Mg2BeTe3 (Cc)

This crystal was built from Mg2ZnS3 (Cc) by replacing Zn by Be, then replacing S by Te.

How was it computed?
We optimised the atoms and lattice with plane-wave HSE06 in our DFT code, keeping the symmetry. For comparison we relaxed it with r2SCAN (our DFT code) and the hybrid HSEsol+SOC (our DFT code).

Computing times, on virtual CPUs of a shared Intel Xeon server
Method | k-points | One run
HSE06 (our DFT code) | 2×2×2 | 3.5 min on 1 CPU
r2SCAN (our DFT code) | 4×4×4 | 2.9 min on 2 CPUs
r2SCAN+D3(BJ)-ATM (our DFT code) | 4×4×4 | 96 s on 2 CPUs
r2SCAN-L (VASP) | 4×4×4 | not given
HSEsol+SOC (our DFT code) | 2×2×2 | 3 min on 8 CPUs
One run is the wall time to compute the 12-atom cell from scratch, at fixed geometry with those k-points, plus any analysis of its bands, orbitals and charges, which differs between methods. Semilocal runs correct the energies, forces and stresses of HSE06 (our DFT code) and HSEsol+SOC (our DFT code) for a coarse k-mesh, and a single run's time leaves them out.

HSEsol is HSE06's screened hybrid on PBEsol in place of PBE. The HSE06 k-mesh is coarse, which can put its gap about 0.05 eV off.

Where are the atoms?
The crystal is monoclinic (Cc). Its primitive cell in extended XYZ format, in Å:
12
Lattice="-6.6121 1.1738 -3.5864 6.6121 1.1738 -3.5864 0 -7.4679 0.03" pbc="T T T"
Mg -5.479 1.178 -3.607
Mg 5.479 -2.556 -3.592
Mg -3.223 -2.566 -3.573
Mg 3.223 1.168 -3.588
Te -1.114 1.169 -6.065
Te 1.114 -2.565 -6.05
Te 3.056 -3.654 -2.745
Te -3.056 0.08 -2.76
Te 0.901 -0.206 -2.821
Te -0.901 -3.94 -2.806
Be -1.013 1.151 -3.609
Be 1.013 -2.583 -3.594

What does the calculation predict?
Property | Method and value
Band gap (eV) | HSE06 gives 3.08, r2SCAN gives 2.77, HSEsol+SOC gives 2.66
Formation energy (eV/atom) | HSE06 gives −0.825, r2SCAN gives −0.827
Volume per atom (Å³) | HSE06 gives 29.48, r2SCAN gives 29.67, HSEsol+SOC gives 28.88
Harmonic-mean electron mass (m_e) | r2SCAN gives 0.373, HSEsol+SOC gives 0.357
Harmonic-mean hole mass (m_e) | r2SCAN gives 0.45, HSEsol+SOC gives 0.37

In HSE06 the gap is indirect. Local-orbital WC in the program GPAW disagrees on the harmonic-mean electron mass, giving 0.157 m_e. PBEsol+D3(BJ) in the program VASP disagrees on the formation energy, giving −0.571 eV/atom.

What is known of its stability?
At 0 K, HSE06 finds no imaginary vibration at the zone centre.